Orthorhombic HfWCN from first principles

HfWCN was modelled from NbWCN (Cm; itself made from WN by substitution) by rearranging the C and N atoms into a pattern of space group Pmn21, then replacing Nb by Hf.

How was it computed?
The DFT code relaxed the cell in LDA, with the DFT code's soft PAW datasets, plane waves to 420 eV, Gaussian smearing of 0.1 eV. A copy was also relaxed with the machine-learned potential PET-MAD-S 1.6.

Computing times, on virtual CPUs of a shared Intel Xeon (Granite Rapids) server
Method | k-points | One run
LDA | 14×7×8 | 3.2 min on 1 CPU
r2SCAN | 14×7×8 | 5.4 min on 2 CPUs
PET-MAD-S 1.6 | n/a | under 1 s on 1 CPU
One run is the wall time to compute the 8-atom cell from scratch, at fixed geometry with those k-points, plus any analysis of its bands, orbitals and charges, which differs between methods.

The density of states is a broadened average over interpolated bands, and can be 20% or more from the value at the Fermi level itself. The formation energy's elemental references include diamond-cubic C.

Where are the atoms?
data_HfWCN
_symmetry_space_group_name_H-M 'Pmn21'
_symmetry_Int_Tables_number 31
_cell_length_a 2.93
_cell_length_b 5.715
_cell_length_c 5.179
_cell_angle_alpha 90
_cell_angle_beta 90
_cell_angle_gamma 90
loop_
_atom_site_label
_atom_site_fract_x
_atom_site_fract_y
_atom_site_fract_z
C1 0 0.5102 0.6684
N1 0 0.9844 0.6581
Hf1 0 0.7541 0.9985
W1 0 0.2575 0.0019

What does the calculation predict?
Property | Method and value
Formation energy (eV/atom) | LDA gives −0.771, PET-MAD-S 1.6 gives −0.754
Volume per atom (Å³) | LDA gives 10.84, PET-MAD-S 1.6 gives 11.25
Bulk modulus (GPa) | PET-MAD-S 1.6 gives 289
Density of states at E_F (states/eV per atom) | LDA gives 0.64

It has no band gap in LDA, and the states at the Fermi level are mainly W d and Hf d.

What is known of its stability?
At 0 K, PET-MAD-S 1.6 finds no imaginary vibration in a supercell of 32 atoms.